Relaxed structures: NbMnCoAl

Biaxial strain was applied to NbMnCoAl in the (001) plane. Positive strain is tensile. The atoms and the rest of the lattice relaxed, so that the only stress is the imposed one.

NbMnCoAl (F-43m), -0.5% biaxial strain in the (001) plane, relaxed in PBEsol (GPAW):
{"group": "I-4m2", "cell": {"a": 4.143, "c": 5.91}, "sites": [["Al", "2b", 0, 0, 0.5], ["Co", "2c", 0, 0.5, 0.25], ["Mn", "2d", 0, 0.5, 0.75], ["Nb", "2a", 0, 0, 0]]}

NbMnCoAl (F-43m), -1% biaxial strain in the (001) plane, relaxed in PBEsol (GPAW):
{"group": "I-4m2", "cell": {"a": 4.122, "c": 5.935}, "sites": [["Al", "2b", 0, 0, 0.5], ["Co", "2c", 0, 0.5, 0.25], ["Mn", "2d", 0, 0.5, 0.75], ["Nb", "2a", 0, 0, 0]]}

NbMnCoAl (F-43m), -1.5% biaxial strain in the (001) plane, relaxed in PBEsol (GPAW):
{"group": "I-4m2", "cell": {"a": 4.101, "c": 5.96}, "sites": [["Al", "2b", 0, 0, 0.5], ["Co", "2c", 0, 0.5, 0.25], ["Mn", "2d", 0, 0.5, 0.75], ["Nb", "2a", 0, 0, 0]]}

NbMnCoAl (F-43m), -1.5% biaxial strain in the (001) plane, other dimensions held, relaxed in PBEsol (GPAW):
{"group": "I-4m2", "cell": {"a": 4.101, "c": 5.888}, "sites": [["Al", "2b", 0, 0, 0.5], ["Co", "2c", 0, 0.5, 0.25], ["Mn", "2d", 0, 0.5, 0.75], ["Nb", "2a", 0, 0, 0]]}
